Relaxed structures: Fe2Mo

Biaxial strain was applied to Fe2Mo in the (10-10) plane. Positive strain is tensile. The atoms and the rest of the lattice relaxed, so that the only stress is the imposed one.

Fe2Mo (P63/mmc), +1% biaxial strain in the (10-10) plane, spin-polarized, relaxed in PBEsol (VASP) (doubtful):
{"group": "Cmcm", "cell": {"a": 4.658, "b": 7.933, "c": 7.711}, "sites": [["Fe", "4a", 0, 0, 0], ["Fe", "4c", 0, 0.1713, 0.75], ["Fe", "8g", 0.2445, 0.4153, 0.75], ["Mo", "8f", 0, 0.3333, 0.0691]]}

Fe2Mo (P63/mmc), +2% biaxial strain in the (10-10) plane, spin-polarized, relaxed in PBEsol (VASP) (doubtful):
{"group": "Cmcm", "cell": {"a": 4.704, "b": 7.88, "c": 7.787}, "sites": [["Fe", "4a", 0, 0, 0], ["Fe", "4c", 0, 0.1719, 0.75], ["Fe", "8g", 0.2451, 0.4159, 0.75], ["Mo", "8f", 0, 0.3333, 0.0694]]}

Fe2Mo (P63/mmc), +3% biaxial strain in the (10-10) plane, spin-polarized, relaxed in PBEsol (VASP) (doubtful):
{"group": "Cmcm", "cell": {"a": 4.75, "b": 7.83, "c": 7.863}, "sites": [["Fe", "4a", 0, 0, 0], ["Fe", "4c", 0, 0.1726, 0.75], ["Fe", "8g", 0.2456, 0.4166, 0.75], ["Mo", "8f", 0, 0.3332, 0.0696]]}

Fe2Mo (P63/mmc), +3% biaxial strain in the (10-10) plane, other dimensions held, spin-polarized, relaxed in PBEsol (VASP) (doubtful):
{"group": "Cmcm", "cell": {"a": 4.75, "b": 7.988, "c": 7.863}, "sites": [["Fe", "4a", 0, 0, 0], ["Fe", "4c", 0, 0.1719, 0.75], ["Fe", "8g", 0.2448, 0.4159, 0.75], ["Mo", "8f", 0, 0.3331, 0.0702]]}
